Relaxed structures: TiSiC2

A uniaxial stress strained TiSiC2 along [0001]. Positive strain is tensile. Indices refer to the conventional cell of the ordered crystal (R3m). The atoms and the rest of the lattice relaxed, so that the only stress is the imposed one.

TiSiC2 (R3m), -2% uniaxial strain along [0001], relaxed in PBE (VASP):
{"group": "R3m", "cell": {"a": 3.206, "c": 15.788}, "sites": [["C", "3a", 0, 0, 0.5057], ["C", "3a", 0, 0, 0.9943], ["Si", "3a", 0, 0, 0.6253], ["Ti", "3a", 0, 0, 0.1246]]}

TiSiC2 (R3m), -1% uniaxial strain along [0001], relaxed in PBE (VASP):
{"group": "R3m", "cell": {"a": 3.199, "c": 15.949}, "sites": [["C", "3a", 0, 0, 0.0056], ["C", "3a", 0, 0, 0.4939], ["Si", "3a", 0, 0, 0.3749], ["Ti", "3a", 0, 0, 0.8757]]}

TiSiC2 (R3m), +1% uniaxial strain along [0001], relaxed in PBE (VASP):
{"group": "R3m", "cell": {"a": 3.185, "c": 16.271}, "sites": [["C", "3a", 0, 0, 0.5068], ["C", "3a", 0, 0, 0.9945], ["Si", "3a", 0, 0, 0.6249], ["Ti", "3a", 0, 0, 0.1239]]}

TiSiC2 (R3m), +2% uniaxial strain along [0001], relaxed in PBE (VASP):
{"group": "R3m", "cell": {"a": 3.179, "c": 16.432}, "sites": [["C", "3a", 0, 0, 0.0056], ["C", "3a", 0, 0, 0.4929], ["Si", "3a", 0, 0, 0.3752], ["Ti", "3a", 0, 0, 0.8763]]}

TiSiC2 (R3m), +2% uniaxial strain along [0001], other dimensions held, relaxed in PBE (VASP):
{"group": "R3m", "cell": {"a": 3.192, "c": 16.432}, "sites": [["C", "3a", 0, 0, 0.5069], ["C", "3a", 0, 0, 0.9944], ["Si", "3a", 0, 0, 0.6248], ["Ti", "3a", 0, 0, 0.1239]]}
